Ca3Pd2Ga3Ge (P-62m)

The starting structure is a calculated one from the Open Quantum Materials Database.

How was it computed?
Structure relaxed by r2SCAN in our DFT code. Also run on that structure: the hybrid HSE12 (our DFT code). Relaxed separately: PBEsol (our DFT code) and the machine-learned potential PET-OMAD-S.

Computing times, on virtual CPUs of a shared AMD EPYC server
Method | k-points | One run
r2SCAN (our DFT code) | 5×5×8 | 54 s on 1 CPU
r2SCAN (VASP) | 5×5×8 | not given
PBEsol (our DFT code) | 5×5×8 | 30 s on 1 CPU
r2SCAN+SOC (our DFT code) | 5×5×8 | 54 s on 2 CPUs
HSE06 (our DFT code) | 5×5×8 | 66 s on 6 CPUs
HSE12 (our DFT code) | 5×5×8 | 56 s on 6 CPUs
PET-OMAD-S | n/a | under 1 s on 1 CPU
One run is the wall time to compute the 9-atom cell from scratch, at fixed geometry with those k-points, plus any analysis of its bands, orbitals and charges, which differs between methods.

HSE12 tends to make a metal's bands too wide and its moments too large, so a GGA is often nearer to measurement. HSE12 is a refit of the screened hybrid HSE06, with more exact exchange. The density of states is a broadened average over interpolated bands, and can be 20% or more from the value at the Fermi level itself.

Where are the atoms?
Hexagonal, P-62m (No. 189), with a = 7.323 Å, c = 3.963 Å
Ca 3f (0, 0.5939, 0)
Ga 3g (0, 0.2624, 1/2)
Ge 1a (0, 0, 0)
Pd 2d (1/3, 2/3, 1/2)

What does the calculation predict?
Formation energy (eV/atom): r2SCAN gives −0.632, PBEsol gives −0.619, PET-OMAD-S gives −0.621
Volume per atom (Å³): r2SCAN gives 20.45, PBEsol gives 19.96, PET-OMAD-S gives 19.89
Bulk modulus (GPa): PBEsol gives 65, PET-OMAD-S gives 62
Density of states at E_F (states/eV per atom): r2SCAN gives 0.34, PBEsol gives 0.38, HSE12 gives 0.27
Shear modulus (GPa): PBEsol gives 31, PET-OMAD-S gives 28
Debye temperature from elasticity (K): PBEsol gives 288, PET-OMAD-S gives 271
Highest phonon at Γ (cm⁻¹): PBEsol gives 223, PET-OMAD-S gives 221

It has no band gap in r2SCAN. It has none in HSE06 or HSE12 either. With 7×7×11 k-points in place of 5×5×8, r2SCAN gives a density of states at E_F of 0.30 states/eV per atom.

What is known of its stability?
At 0 K, PBEsol finds no imaginary vibration at the zone centre.